Relaxed structures: LaY3Te4

One point defect at a time was put into LaY3Te4: Y vacancy (site 1 of 2); Te vacancy (next to 1 La and 5 Y); N interstitial. The perfect cell has 48 atoms. Its lattice was held, and the atoms relaxed.

LaY3Te4 (Cmmm), relaxed in r2SCAN+rVV10:
{"group": "Cmmm", "cell": {"a": 8.822, "b": 12.441, "c": 4.388}, "sites": [["La", "2a", 0, 0, 0], ["Te", "4h", 0.2388, 0.5, 0.5], ["Te", "4i", 0, 0.2555, 0], ["Y", "2b", 0, 0.5, 0], ["Y", "4f", 0.25, 0.25, 0.5]]}

A neutral Y vacancy (site 1 of 2) in LaY3Te4 (Cmmm), 48-atom cell, relaxed in r2SCAN:
{"group": "C2/m", "cell": {"a": 19.734, "b": 12.497, "c": 12.5, "beta": 108.17}, "sites": [["La", "2b", 0, 0.5, 0], ["La", "2c", 0, 0, 0.5], ["La", "4i", 0.1663, 0.5, 0.8332], ["La", "4i", 0.1671, 0, 0.3341], ["Te", "4g", 0, 0.2449, 0], ["Te", "4h", 0, 0.262, 0.5], ["Te", "4i", 0.0034, 0.5, 0.2633], ["Te", "4i", 0.0037, 0, 0.7571], ["Te", "4i", 0.1592, 0.5, 0.5745], ["Te", "4i", 0.163, 0, 0.0765], ["Te", "4i", 0.1703, 0.5, 0.0915], ["Te", "4i", 0.1707, 0, 0.5911], ["Te", "8j", 0.166, 0.2443, 0.8327], ["Te", "8j", 0.1678, 0.2553, 0.3331], ["Y", "2a", 0, 0, 0], ["Y", "4i", 0.1654, 0.5, 0.334], ["Y", "4i", 0.1664, 0, 0.8337], ["Y", "8j", 0.0013, 0.2506, 0.2536], ["Y", "8j", 0.1652, 0.2519, 0.5812], ["Y", "8j", 0.1671, 0.2511, 0.0834]]}

A neutral Y vacancy (site 1 of 2) in LaY3Te4 (Cmmm), 48-atom cell, relaxed in PBEsol:
{"group": "C2/m", "cell": {"a": 19.454, "b": 12.317, "c": 12.319, "beta": 108.22}, "sites": [["La", "2b", 0, 0.5, 0], ["La", "2c", 0, 0, 0.5], ["La", "4i", 0.1666, 0.5, 0.8335], ["La", "4i", 0.1695, 0, 0.3351], ["Te", "4g", 0, 0.2451, 0], ["Te", "4h", 0, 0.2641, 0.5], ["Te", "4i", 0.0022, 0, 0.7561], ["Te", "4i", 0.0032, 0.5, 0.2656], ["Te", "4i", 0.1556, 0.5, 0.5732], ["Te", "4i", 0.163, 0, 0.0764], ["Te", "4i", 0.1704, 0, 0.5906], ["Te", "4i", 0.1705, 0.5, 0.0916], ["Te", "8j", 0.1659, 0.2445, 0.8325], ["Te", "8j", 0.1676, 0.255, 0.3328], ["Y", "2a", 0, 0, 0], ["Y", "4i", 0.1658, 0.5, 0.3346], ["Y", "4i", 0.1659, 0, 0.8332], ["Y", "8j", 0.0012, 0.2507, 0.2528], ["Y", "8j", 0.1656, 0.2516, 0.5815], ["Y", "8j", 0.1673, 0.2506, 0.0832]]}

A neutral Y vacancy (site 1 of 2) in LaY3Te4 (Cmmm), 48-atom cell, relaxed in r2SCAN+rVV10:
{"group": "C2/m", "cell": {"a": 19.646, "b": 12.441, "c": 12.444, "beta": 108.17}, "sites": [["La", "2b", 0, 0.5, 0], ["La", "2c", 0, 0, 0.5], ["La", "4i", 0.1665, 0.5, 0.8333], ["La", "4i", 0.168, 0, 0.3344], ["Te", "4g", 0, 0.2449, 0], ["Te", "4h", 0, 0.2629, 0.5], ["Te", "4i", 0.0032, 0, 0.7568], ["Te", "4i", 0.0033, 0.5, 0.2643], ["Te", "4i", 0.1578, 0.5, 0.574], ["Te", "4i", 0.163, 0, 0.0763], ["Te", "4i", 0.1704, 0.5, 0.0916], ["Te", "4i", 0.1706, 0, 0.5909], ["Te", "8j", 0.166, 0.2443, 0.8327], ["Te", "8j", 0.1678, 0.2552, 0.333], ["Y", "2a", 0, 0, 0], ["Y", "4i", 0.1655, 0.5, 0.3342], ["Y", "4i", 0.1663, 0, 0.8334], ["Y", "8j", 0.0013, 0.2506, 0.2533], ["Y", "8j", 0.1653, 0.2518, 0.5813], ["Y", "8j", 0.1672, 0.2509, 0.0834]]}

A neutral Te vacancy (next to 1 La and 5 Y) in LaY3Te4 (Cmmm), 48-atom cell, relaxed in r2SCAN:
47
Lattice="-4.4305 6.2486 8.8162 -4.4305 -6.2486 8.8162 8.8611 0 8.8162" pbc="T T T"
La 0.04 0.029 4.376
Y -2.209 -3.136 6.572
Te -2.269 0.001 6.618
Te 2.282 0.002 6.638
Te 6.529 -0.02 6.616
Y -2.156 3.133 6.653
La -4.418 -6.236 8.817
Te -4.401 -3.038 8.795
Te -0.005 -2.842 8.82
Y -4.414 0.024 8.812
Y 4.405 0.024 8.828
La -0.005 0.792 8.82
Y -2.21 -3.126 11.013
Te -2.291 0.002 11.002
Te 2.259 0.001 11.022
Te 6.543 -0.02 11.022
Y -2.175 3.129 10.961
Y 2.147 3.133 10.986
Y 2.199 -3.136 11.068
Y -0.017 -6.235 13.207
Te -4.42 -3.037 13.18
Te 4.426 -3.04 13.228
Y -4.423 0.013 13.25
Y 4.426 0.019 13.228
Te -4.403 3.075 13.185
Te 4.426 3.067 13.228
Te -0.037 -3.174 13.271
La -0.05 0.029 13.263
Te -0.02 3.211 13.276
Y 2.244 -3.148 15.421
Te 2.308 -0.02 15.434
Y -2.23 3.123 15.443
Y -2.265 -3.12 15.495
Te -6.481 0.006 15.498
Te -2.406 0.005 15.527
Y 2.161 3.093 15.456
Te 0.053 -3.179 17.65
Y -4.435 -1.197 17.636
La -0.022 0.012 17.639
Te 4.368 3.07 17.623
Te -0.039 3.211 17.661
Te -6.465 0.005 19.745
Y 2.26 -3.156 19.816
Te -2.39 0.006 19.774
Te 2.322 -0.02 19.84
Y 2.177 3.101 19.851
La -0.005 0.01 22.044

A neutral Te vacancy (next to 1 La and 5 Y) in LaY3Te4 (Cmmm), 48-atom cell, relaxed in PBEsol:
47
Lattice="-4.3646 6.1587 8.6926 -4.3646 -6.1587 8.6926 8.7293 0 8.6926" pbc="T T T"
La 0.051 0.01 4.299
Y 4.338 0.002 4.346
Y -2.163 -3.064 6.476
Te -2.229 0.013 6.514
Te 2.24 0.018 6.544
Te 6.437 -0.011 6.524
Y -2.162 3.095 6.534
Te -4.33 -3.007 8.666
Te -0.005 -2.832 8.696
Y -4.346 0.011 8.693
Y 4.337 0.011 8.699
La -0.005 0.639 8.696
La -4.36 6.155 8.695
Te -2.249 0.018 10.848
Y -2.183 3.098 10.838
Y -2.195 -3.051 10.889
Y 2.154 -3.064 10.916
Te 2.22 0.013 10.879
Te 6.445 -0.013 10.866
Y 2.152 3.095 10.858
Te -4.368 -3.011 13.029
Te 4.36 -3.016 13.043
Y -4.347 0.002 13.046
Y 4.36 0.007 13.043
Te -4.342 3.023 13.006
Te 4.36 3.012 13.043
Te -0.032 -3.136 13.079
La -0.061 0.01 13.094
Te -0.006 3.148 13.056
Y -2.191 -3.061 15.247
Y 2.175 -3.093 15.226
Te 2.274 -0.013 15.22
Y -2.179 3.108 15.196
Y 2.133 3.067 15.239
Te -6.383 0.018 15.281
Te -2.38 0.026 15.323
Te 0.026 -3.142 17.413
Y -4.369 -1.101 17.389
La -0.015 -0.003 17.39
Te 4.33 3.016 17.364
Te -0.044 3.152 17.419
Y 2.222 -3.092 19.539
Te -6.359 0.026 19.455
Te -2.356 0.018 19.497
Te 2.283 -0.011 19.562
Y 2.18 3.066 19.551
La -0.005 -0.013 21.735

A neutral Te vacancy (next to 1 La and 5 Y) in LaY3Te4 (Cmmm), 48-atom cell, relaxed in r2SCAN+rVV10:
47
Lattice="-4.4108 6.2207 8.7769 -4.4108 -6.2207 8.7769 8.8217 0 8.7769" pbc="T T T"
La 0.043 0.027 4.352
Y -2.195 -3.119 6.541
Te -2.256 0 6.586
Te 2.269 0.002 6.609
Te 6.501 -0.02 6.587
Y -2.155 3.119 6.62
La -4.401 -6.21 8.778
Te -4.381 -3.025 8.755
Te -0.005 -2.839 8.781
Y -4.394 0.023 8.774
Y 4.384 0.023 8.787
La -0.005 0.766 8.781
Y -2.172 3.116 10.916
Y 2.145 3.119 10.942
Y -2.203 -3.109 10.971
Y 2.186 -3.119 11.02
Te -2.279 0.002 10.952
Te 2.247 0 10.975
Te 6.513 -0.02 10.972
Te -4.403 -3.025 13.129
Te -4.383 3.061 13.125
Y -0.02 -6.207 13.152
Te -0.037 -3.16 13.213
Te 4.406 -3.029 13.169
Y -4.401 0.013 13.186
La -0.052 0.027 13.209
Y 4.406 0.018 13.169
Te 4.406 3.052 13.169
Te -0.017 3.196 13.209
Y -2.248 -3.105 15.422
Y 2.227 -3.134 15.357
Te -6.452 0.009 15.429
Te 2.299 -0.02 15.366
Y -2.217 3.112 15.368
Y 2.153 3.082 15.386
Te -2.398 0.009 15.462
Te 4.353 3.055 17.541
Te 0.048 -3.165 17.574
Y -4.416 -1.171 17.558
La -0.02 0.011 17.56
Te -0.04 3.195 17.584
Y 2.248 -3.139 19.729
Te -6.434 0.009 19.653
Te -2.38 0.009 19.686
Te 2.312 -0.02 19.752
Y 2.175 3.087 19.758
La -0.005 0.007 21.946

A neutral N interstitial in LaY3Te4 (Cmmm), 48-atom cell, relaxed in r2SCAN:
{"group": "C2", "cell": {"a": 19.734, "b": 12.497, "c": 12.5, "beta": 108.17}, "sites": [["La", "4c", 0.0727, 0.5629, 0.9291], ["La", "4c", 0.084, 0.0814, 0.419], ["La", "4c", 0.2478, 0.0796, 0.2447], ["N", "2a", 0, 0.4543, 0], ["Te", "4c", 0.0771, 0.0983, 0.1585], ["Te", "4c", 0.0776, 0.8222, 0.9119], ["Te", "4c", 0.0814, 0.587, 0.6735], ["Te", "4c", 0.082, 0.8248, 0.4165], ["Te", "4c", 0.084, 0.0868, 0.6743], ["Te", "4c", 0.0859, 0.3365, 0.4007], ["Te", "4c", 0.0966, 0.604, 0.1966], ["Te", "4c", 0.0976, 0.3082, 0.901], ["Te", "4c", 0.2446, 0.3356, 0.2431], ["Te", "4c", 0.2451, 0.5865, 0.4969], ["Te", "4c", 0.2472, 0.3249, 0.7437], ["Te", "4c", 0.2485, 0.5842, 0.0091], ["Y", "4c", 0.0686, 0.355, 0.1351], ["Y", "4c", 0.0775, 0.3399, 0.644], ["Y", "4c", 0.0802, 0.5763, 0.431], ["Y", "4c", 0.0848, 0.8511, 0.1602], ["Y", "4c", 0.0859, 0.0636, 0.9208], ["Y", "4c", 0.0863, 0.8392, 0.6698], ["Y", "4c", 0.2392, 0.8377, 0.9985], ["Y", "4c", 0.243, 0.0773, 0.7422], ["Y", "4c", 0.2482, 0.8382, 0.5031]]}

A neutral N interstitial in LaY3Te4 (Cmmm), 48-atom cell, relaxed in PBEsol:
{"group": "C2", "cell": {"a": 19.454, "b": 12.317, "c": 12.319, "beta": 108.22}, "sites": [["La", "4c", 0.0737, 0.5627, 0.9293], ["La", "4c", 0.0849, 0.0792, 0.4189], ["La", "4c", 0.2485, 0.0782, 0.2465], ["N", "2a", 0, 0.4546, 0], ["Te", "4c", 0.0777, 0.0994, 0.1587], ["Te", "4c", 0.0778, 0.821, 0.9125], ["Te", "4c", 0.081, 0.5889, 0.6743], ["Te", "4c", 0.0812, 0.823, 0.4155], ["Te", "4c", 0.0834, 0.0892, 0.6739], ["Te", "4c", 0.0852, 0.3346, 0.3999], ["Te", "4c", 0.0962, 0.6046, 0.1963], ["Te", "4c", 0.097, 0.3076, 0.9003], ["Te", "4c", 0.2434, 0.3335, 0.2446], ["Te", "4c", 0.2448, 0.5888, 0.4952], ["Te", "4c", 0.2475, 0.323, 0.7462], ["Te", "4c", 0.2488, 0.5856, 0.0077], ["Y", "4c", 0.0695, 0.3545, 0.1365], ["Y", "4c", 0.079, 0.342, 0.6445], ["Y", "4c", 0.0807, 0.575, 0.4317], ["Y", "4c", 0.085, 0.852, 0.1625], ["Y", "4c", 0.0854, 0.063, 0.9201], ["Y", "4c", 0.0876, 0.8409, 0.6695], ["Y", "4c", 0.2401, 0.8386, 0.9957], ["Y", "4c", 0.2432, 0.0748, 0.7441], ["Y", "4c", 0.248, 0.8406, 0.5011]]}

A neutral N interstitial in LaY3Te4 (Cmmm), 48-atom cell, relaxed in r2SCAN+rVV10:
{"group": "C2", "cell": {"a": 19.646, "b": 12.441, "c": 12.444, "beta": 108.17}, "sites": [["La", "4c", 0.073, 0.563, 0.929], ["La", "4c", 0.0843, 0.0811, 0.4191], ["La", "4c", 0.2477, 0.0793, 0.2446], ["N", "2a", 0, 0.4541, 0], ["Te", "4c", 0.077, 0.0987, 0.1585], ["Te", "4c", 0.0775, 0.822, 0.9119], ["Te", "4c", 0.0815, 0.5872, 0.6739], ["Te", "4c", 0.0817, 0.8245, 0.4161], ["Te", "4c", 0.0838, 0.0871, 0.6743], ["Te", "4c", 0.0859, 0.3362, 0.4004], ["Te", "4c", 0.0965, 0.6041, 0.1965], ["Te", "4c", 0.0975, 0.3082, 0.9008], ["Te", "4c", 0.2442, 0.3353, 0.2428], ["Te", "4c", 0.2449, 0.5869, 0.4967], ["Te", "4c", 0.2471, 0.3245, 0.7437], ["Te", "4c", 0.2483, 0.5846, 0.009], ["Y", "4c", 0.069, 0.3546, 0.1357], ["Y", "4c", 0.0778, 0.34, 0.644], ["Y", "4c", 0.0802, 0.5763, 0.4311], ["Y", "4c", 0.0853, 0.8514, 0.161], ["Y", "4c", 0.0861, 0.0636, 0.921], ["Y", "4c", 0.0867, 0.8392, 0.6696], ["Y", "4c", 0.2393, 0.8378, 0.9985], ["Y", "4c", 0.2431, 0.0769, 0.7423], ["Y", "4c", 0.248, 0.8385, 0.503]]}
